Relaxed structures: HfGeSiN4

One point defect at a time was put into HfGeSiN4: Ge-on-Si antisite; Ge vacancy. The perfect cell has 28 atoms. Its lattice was held, and the atoms relaxed.

A neutral Ge-on-Si antisite in HfGeSiN4 (I212121), 28-atom cell, relaxed in r2SCAN (VASP):
28
Lattice="0 -6.07 0 -6.9379 0 0 0 0 -7.39" pbc="T T T"
Hf -5.231 -0.974 -7.385
N -6.763 -2.941 -7.038
N -0.173 -0.089 -7.045
Ge -3.479 -4.547 -6.718
N -1.964 -4.585 -5.676
N -4.974 -4.495 -5.672
Si -5.889 -3.035 -5.543
Si -1.063 0 -5.543
N -4.974 -1.575 -5.413
N -1.964 -1.485 -5.409
Ge -3.479 -1.523 -4.367
N -0.173 -5.981 -4.04
N -6.763 -3.129 -4.047
Hf -5.231 -5.096 -3.7
Hf -1.729 -3.947 -3.695
N -3.348 -5.967 -3.438
N -3.632 -3.119 -3.351
Ge -6.908 -1.525 -3.061
N -5.426 -1.569 -1.983
N -1.463 -1.566 -2
Si -4.505 -3.035 -1.848
Ge -2.433 0 -1.848
N -5.426 -4.501 -1.712
N -1.463 -4.504 -1.695
Ge -6.908 -4.545 -0.634
N -3.632 -2.951 -0.344
N -3.348 -0.103 -0.257
Hf -1.729 -2.123 -0.001

A neutral Ge-on-Si antisite in HfGeSiN4 (I212121), 28-atom cell, relaxed in PBEsol (VASP):
28
Lattice="0 -5.9963 0 -6.9707 0 0 0 0 -7.3588" pbc="T T T"
Hf -5.254 -0.937 -7.354
N -6.772 -2.88 -7.019
N -0.198 -0.113 -7.027
Ge -3.494 -4.493 -6.699
N -5.003 -4.478 -5.669
N -1.967 -4.492 -5.674
Si -5.902 -2.998 -5.519
Si -1.083 0 -5.519
N -5.003 -1.519 -5.369
N -1.967 -1.505 -5.364
Ge -3.494 -1.504 -4.34
N -0.198 -5.883 -4.012
N -6.772 -3.116 -4.019
Hf -5.254 -5.059 -3.684
Hf -1.738 -3.875 -3.678
N -3.334 -5.866 -3.433
N -3.673 -3.105 -3.347
Ge -6.943 -1.506 -3.058
N -1.479 -1.583 -2.016
N -5.448 -1.514 -1.994
Si -4.542 -2.998 -1.84
Ge -2.427 0 -1.84
N -5.448 -4.483 -1.685
N -1.479 -4.413 -1.663
Ge -6.943 -4.49 -0.622
N -3.673 -2.891 -0.333
N -3.334 -0.131 -0.246
Hf -1.738 -2.122 -0.001

A neutral Ge vacancy in HfGeSiN4 (I212121), 28-atom cell, spin-polarized, relaxed in r2SCAN (VASP) (doubtful: the cell, or its vacuum, may be too small for this result):
27
Lattice="0 -6.07 0 -6.9379 0 0 0 0 -7.39" pbc="T T T"
N -6.785 -2.157 -6.766
N -0.153 -0.878 -6.766
Ge -3.469 -4.553 -6.689
N -1.89 -4.842 -5.782
N -5.048 -4.263 -5.782
Si -5.708 -2.688 -5.417
Si -1.23 -0.347 -5.417
N -1.99 -1.856 -5.165
N -4.948 -1.179 -5.165
Ge -3.469 -1.518 -4.189
N -0.24 -6 -4.05
N -6.698 -3.105 -4.05
Hf -5.212 -5.123 -3.834
Hf -1.726 -3.982 -3.834
N -3.278 -5.953 -3.302
N -3.66 -3.152 -3.302
Ge 0 -1.518 -3.058
N -5.486 -1.598 -1.897
N -1.451 -1.437 -1.897
Si -2.395 -6.004 -1.793
N -5.467 -4.552 -1.79
N -1.471 -4.553 -1.79
Si -4.543 -3.101 -1.793
Hf -1.534 -2.96 -0.571
Hf -5.404 -0.075 -0.571
N -3.525 -3.035 -0.383
N -3.413 0 -0.383

A neutral Ge vacancy in HfGeSiN4 (I212121), 28-atom cell, spin-polarized, relaxed in PBEsol (VASP) (doubtful: the cell, or its vacuum, may be too small for this result):
27
Lattice="0 -5.9963 0 -6.9707 0 0 0 0 -7.3588" pbc="T T T"
N -6.766 -2.135 -6.781
N -0.205 -0.863 -6.781
Ge -3.485 -4.497 -6.659
N -1.901 -4.764 -5.764
N -5.07 -4.231 -5.764
Si -5.734 -2.647 -5.422
Si -1.237 -0.351 -5.422
N -1.997 -1.878 -5.14
N -4.974 -1.12 -5.14
Ge -3.485 -1.499 -4.171
N -0.255 -5.912 -4.037
N -6.715 -3.083 -4.037
Hf -5.236 -5.069 -3.813
Hf -1.734 -3.926 -3.813
N -3.274 -5.857 -3.296
N -3.697 -3.137 -3.296
Ge 0 -1.499 -3.054
N -5.497 -1.532 -1.927
N -1.474 -1.466 -1.927
Si -2.399 -5.949 -1.776
Si -4.571 -3.045 -1.776
N -5.504 -4.501 -1.747
N -1.467 -4.494 -1.747
Hf -1.528 -2.904 -0.505
Hf -5.443 -0.094 -0.505
N -3.543 -2.968 -0.368
N -3.428 -0.03 -0.368
